Relaxed structures: NiFe

Films of NiFe with (10-10) faces were cut to different thicknesses. Each has the bulk's composition, and bare surfaces. Indices refer to the conventional cell of the ordered crystal (R-3m). On the cubic axes of the simpler crystal in which Fe and Ni aren't told apart, (10-10) is of the type {211}. The in-plane lattice was held at the bulk's, and all atoms relaxed.

The (10-10) surface of NiFe (R-3m), 3.6 Å film, spin-polarized, relaxed in PBE (VASP):
10
Lattice="12.3934 0 0 0 2.5159 0 0 0 15.9052" pbc="T T F"
Ni 4.149 1.258 6.598
Fe 10.327 1.258 6.658
Fe 2.086 0 7.22
Ni 8.259 0 7.252
Ni 0 1.258 7.953
Fe 6.197 1.258 7.953
Ni 4.134 0 8.653
Fe 10.307 0 8.685
Fe 2.066 1.258 9.247
Ni 8.245 1.258 9.307

The (10-10) surface of NiFe (R-3m), 4.4 Å film, spin-polarized, relaxed in PBE (VASP):
12
Lattice="12.3934 0 0 0 2.5159 0 0 0 16.6315" pbc="T T F"
Ni 4.05 1.258 6.65
Fe 10.378 1.258 6.701
Fe 2.039 0 7.227
Ni 8.342 0 7.291
Fe 6.228 1.258 7.788
Ni 0.013 1.258 7.906
Ni 4.118 0 8.726
Fe 10.297 0 8.843
Ni 8.183 1.258 9.341
Fe 2.093 1.258 9.404
Fe 6.146 0 9.931
Ni 0.081 0 9.981

The (10-10) surface of NiFe (R-3m), 5.1 Å film, spin-polarized, relaxed in PBE (VASP):
14
Lattice="12.3934 0 0 0 2.5159 0 0 0 17.3578" pbc="T T F"
Ni 4.066 1.258 6.601
Fe 10.33 1.258 6.578
Fe 2.068 0 7.279
Ni 8.293 0 7.347
Ni 0.022 1.258 7.881
Fe 6.21 1.258 7.862
Ni 4.131 0 8.679
Fe 10.328 0 8.679
Fe 2.052 1.258 9.496
Ni 8.24 1.258 9.476
Ni 12.363 0 10.011
Fe 6.194 0 10.079
Ni 4.197 1.258 10.757
Fe 10.325 1.258 10.78

The (10-10) surface of NiFe (R-3m), 5.8 Å film, spin-polarized, relaxed in PBE (VASP):
16
Lattice="12.3934 0 0 0 2.5159 0 0 0 18.0841" pbc="T T F"
Ni 4.077 1.258 6.603
Fe 10.376 1.258 6.6
Fe 2.063 0 7.195
Ni 8.315 0 7.291
Ni 0.02 1.258 7.945
Fe 6.232 1.258 7.89
Ni 4.185 0 8.683
Fe 10.321 0 8.708
Fe 2.073 1.258 9.376
Ni 8.208 1.258 9.402
Ni 12.374 0 10.139
Fe 6.161 0 10.194
Ni 4.079 1.258 10.793
Fe 10.331 1.258 10.889
Fe 2.017 0 11.484
Ni 8.316 0 11.481
